Relaxed structures: VNi

In VNi, every Ni atom was replaced by Ru, Rh, Pd or Ir. Each began in the structure of VNi, and the atoms and the lattice relaxed within its symmetry.

VNi (P4/mmm), relaxed in rMS-RPBEl (VASP):
{"group": "P4/mmm", "cell": {"a": 2.508, "c": 3.715}, "sites": [["Ni", "1d", 0.5, 0.5, 0.5], ["V", "1a", 0, 0, 0]]}

VNi (P4/mmm), relaxed in revTPSS (VASP):
{"group": "P4/mmm", "cell": {"a": 2.489, "c": 3.69}, "sites": [["Ni", "1d", 0.5, 0.5, 0.5], ["V", "1a", 0, 0, 0]]}

VNi (P4/mmm), relaxed in HISS+SOC (our DFT code):
{"group": "P4/mmm", "cell": {"a": 2.467, "c": 3.73}, "sites": [["Ni", "1d", 0.5, 0.5, 0.5], ["V", "1a", 0, 0, 0]]}

VRu (P4/mmm), relaxed in r2SCAN (our DFT code):
{"group": "P4/mmm", "cell": {"a": 2.981, "c": 2.997}, "sites": [["Ru", "1d", 0.5, 0.5, 0.5], ["V", "1a", 0, 0, 0]]}

VRu (started in P4/mmm), relaxed in PBEsol (VASP):
{"group": "Pm-3m", "cell": {"a": 2.971}, "sites": [["Ru", "1b", 0.5, 0.5, 0.5], ["V", "1a", 0, 0, 0]]}

VRu (P4/mmm), relaxed in rMS-RPBEl (VASP):
{"group": "P4/mmm", "cell": {"a": 2.987, "c": 3.001}, "sites": [["Ru", "1d", 0.5, 0.5, 0.5], ["V", "1a", 0, 0, 0]]}

VRu (P4/mmm), relaxed in revTPSS (VASP):
{"group": "P4/mmm", "cell": {"a": 2.971, "c": 2.988}, "sites": [["Ru", "1d", 0.5, 0.5, 0.5], ["V", "1a", 0, 0, 0]]}

VRu (P4/mmm), relaxed in HSE06 (our DFT code):
{"group": "P4/mmm", "cell": {"a": 2.969, "c": 2.971}, "sites": [["Ru", "1d", 0.5, 0.5, 0.5], ["V", "1a", 0, 0, 0]]}

VRu (P4/mmm), relaxed in LDA (SIESTA):
{"group": "P4/mmm", "cell": {"a": 2.953, "c": 2.964}, "sites": [["Ru", "1d", 0.5, 0.5, 0.5], ["V", "1a", 0, 0, 0]]}

VRh (P4/mmm), relaxed in revTPSS (VASP):
{"group": "P4/mmm", "cell": {"a": 2.706, "c": 3.622}, "sites": [["Rh", "1d", 0.5, 0.5, 0.5], ["V", "1a", 0, 0, 0]]}

VRh (P4/mmm), relaxed in HISS+SOC (our DFT code):
{"group": "P4/mmm", "cell": {"a": 2.69, "c": 3.618}, "sites": [["Rh", "1d", 0.5, 0.5, 0.5], ["V", "1a", 0, 0, 0]]}

VPd (P4/mmm), relaxed in rMS-RPBEl (VASP):
{"group": "P4/mmm", "cell": {"a": 2.667, "c": 3.9}, "sites": [["Pd", "1d", 0.5, 0.5, 0.5], ["V", "1a", 0, 0, 0]]}

VPd (P4/mmm), relaxed in revTPSS (VASP):
{"group": "P4/mmm", "cell": {"a": 2.654, "c": 3.886}, "sites": [["Pd", "1d", 0.5, 0.5, 0.5], ["V", "1a", 0, 0, 0]]}

VPd (P4/mmm), relaxed in HSE06 (our DFT code):
{"group": "P4/mmm", "cell": {"a": 2.65, "c": 3.911}, "sites": [["Pd", "1d", 0.5, 0.5, 0.5], ["V", "1a", 0, 0, 0]]}

VPd (P4/mmm), relaxed in HISS+SOC (our DFT code):
{"group": "P4/mmm", "cell": {"a": 2.643, "c": 3.924}, "sites": [["Pd", "1d", 0.5, 0.5, 0.5], ["V", "1a", 0, 0, 0]]}

VIr (P4/mmm), relaxed in rMS-RPBEl (VASP):
{"group": "P4/mmm", "cell": {"a": 2.727, "c": 3.655}, "sites": [["Ir", "1d", 0.5, 0.5, 0.5], ["V", "1a", 0, 0, 0]]}

VIr (P4/mmm), relaxed in revTPSS (VASP):
{"group": "P4/mmm", "cell": {"a": 2.723, "c": 3.643}, "sites": [["Ir", "1d", 0.5, 0.5, 0.5], ["V", "1a", 0, 0, 0]]}

VIr (P4/mmm), relaxed in HISS+SOC (our DFT code):
{"group": "P4/mmm", "cell": {"a": 2.718, "c": 3.608}, "sites": [["Ir", "1d", 0.5, 0.5, 0.5], ["V", "1a", 0, 0, 0]]}

VIr (P4/mmm), held on the lattice of VNi, relaxed in r2SCAN (our DFT code):
{"group": "P4/mmm", "cell": {"a": 2.498, "c": 3.71}, "sites": [["Ir", "1d", 0.5, 0.5, 0.5], ["V", "1a", 0, 0, 0]]}

VIr (P4/mmm), held on the lattice of VNi, relaxed in PBEsol (VASP):
{"group": "P4/mmm", "cell": {"a": 2.488, "c": 3.69}, "sites": [["Ir", "1d", 0.5, 0.5, 0.5], ["V", "1a", 0, 0, 0]]}

VIr (P4/mmm), held on the lattice of VNi, relaxed in LDA (our DFT code):
{"group": "P4/mmm", "cell": {"a": 2.46, "c": 3.656}, "sites": [["Ir", "1d", 0.5, 0.5, 0.5], ["V", "1a", 0, 0, 0]]}

VIr (P4/mmm), held on the lattice of VNi, relaxed in rMS-RPBEl (VASP):
{"group": "P4/mmm", "cell": {"a": 2.508, "c": 3.715}, "sites": [["Ir", "1d", 0.5, 0.5, 0.5], ["V", "1a", 0, 0, 0]]}

VIr (P4/mmm), held on the lattice of VNi, relaxed in revTPSS (VASP):
{"group": "P4/mmm", "cell": {"a": 2.49, "c": 3.69}, "sites": [["Ir", "1d", 0.5, 0.5, 0.5], ["V", "1a", 0, 0, 0]]}

VIr (P4/mmm), held on the lattice of VNi, relaxed in HSE06 (our DFT code):
{"group": "P4/mmm", "cell": {"a": 2.48, "c": 3.732}, "sites": [["Ir", "1d", 0.5, 0.5, 0.5], ["V", "1a", 0, 0, 0]]}

VIr (P4/mmm), held on the lattice of VNi, relaxed in HISS+SOC (our DFT code):
{"group": "P4/mmm", "cell": {"a": 2.467, "c": 3.73}, "sites": [["Ir", "1d", 0.5, 0.5, 0.5], ["V", "1a", 0, 0, 0]]}
